Relaxed structures: ScAg2

The outermost plane of Ag on both faces of a (001) film of ScAg2 was replaced by Cu, Zn or Au. The film has 9 atoms in its cell. They relaxed, at the in-plane lattice that an earlier step gave it.

A (001) film of ScAg2, about 14 Å thick, relaxed in PBE (GPAW):
9
Lattice="3.568 0 0 0 3.568 0 0 0 24.9521" pbc="T T F"
Ag 0 0 6.468
Sc 1.784 1.784 7.989
Ag 0 0 9.5
Ag 1.784 1.784 10.97
Sc 0 0 12.476
Ag 1.784 1.784 13.982
Ag 0 0 15.452
Sc 1.784 1.784 16.964
Ag 0 0 18.485

A (001) film of ScAg2, about 14 Å thick, with Cu for the outermost Ag, relaxed in PBE (GPAW):
9
Lattice="3.568 0 0 0 3.568 0 0 0 25.0687" pbc="T T F"
Cu 0 0 6.817
Sc 1.784 1.784 8.026
Ag 0 0 9.571
Ag 1.784 1.784 11.028
Sc 0 0 12.534
Ag 1.784 1.784 14.041
Ag 0 0 15.497
Sc 1.784 1.784 17.043
Cu 0 0 18.251

A (001) film of ScAg2, about 14 Å thick, with Zn for the outermost Ag, relaxed in PBE (GPAW):
9
Lattice="3.568 0 0 0 3.568 0 0 0 25.0687" pbc="T T F"
Zn 0 0 6.587
Sc 1.784 1.784 7.993
Ag 0 0 9.535
Ag 1.784 1.784 11.037
Sc 0 0 12.534
Ag 1.784 1.784 14.032
Ag 0 0 15.533
Sc 1.784 1.784 17.076
Zn 0 0 18.482

A (001) film of ScAg2, about 14 Å thick, with Au for the outermost Ag, relaxed in PBE (GPAW):
9
Lattice="3.568 0 0 0 3.568 0 0 0 25.0687" pbc="T T F"
Au 0 0 6.666
Sc 1.784 1.784 7.973
Ag 0 0 9.607
Ag 1.784 1.784 11.018
Sc 0 0 12.534
Ag 1.784 1.784 14.051
Ag 0 0 15.462
Sc 1.784 1.784 17.096
Au 0 0 18.403
